Relaxed structures: FeCo2Ge

Films of FeCo2Ge with (110) faces were cut to different thicknesses. Each has the bulk's composition, and bare surfaces. Indices refer to the conventional cell of the ordered crystal (Fm-3m). The in-plane lattice was held at the bulk's, and all atoms relaxed.

The (110) surface of FeCo2Ge (Fm-3m), 4.1 Å film, spin-polarized, relaxed in PBE (Quantum ESPRESSO):
8
Lattice="4.0582 0 0 0 5.7391 0 0 0 15.0285" pbc="T T F"
Ge 2.029 0 6.365
Fe 2.029 2.87 6.482
Co 0 1.384 6.635
Co 0 4.355 6.635
Co 2.029 1.486 8.394
Co 2.029 4.253 8.394
Fe 0 0 8.547
Ge 0 2.87 8.663

The (110) surface of FeCo2Ge (Fm-3m), 6.1 Å film, spin-polarized, relaxed in PBE (Quantum ESPRESSO):
12
Lattice="4.0582 0 0 0 5.7391 0 0 0 17.057" pbc="T T F"
Ge 2.029 0 6.373
Fe 2.029 2.87 6.547
Co 0 1.415 6.604
Co 0 4.324 6.604
Fe 0 0 8.529
Co 2.029 1.417 8.529
Ge 0 2.87 8.529
Co 2.029 4.322 8.529
Co 0 1.415 10.453
Fe 2.029 2.87 10.51
Co 0 4.324 10.453
Ge 2.029 0 10.684

The (110) surface of FeCo2Ge (Fm-3m), 8.1 Å film, spin-polarized, relaxed in PBE (Quantum ESPRESSO):
16
Lattice="4.0582 0 0 0 5.7391 0 0 0 19.0855" pbc="T T F"
Ge 2.029 0 6.344
Fe 2.029 2.87 6.536
Co 0 1.389 6.629
Co 0 4.35 6.629
Co 2.029 1.415 8.519
Ge 0 2.87 8.525
Co 2.029 4.324 8.519
Fe 0 0 8.558
Fe 2.029 2.87 10.528
Ge 2.029 0 10.56
Co 0 1.455 10.567
Co 0 4.285 10.567
Fe 0 0 12.55
Co 2.029 1.481 12.456
Co 2.029 4.258 12.456
Ge 0 2.87 12.741
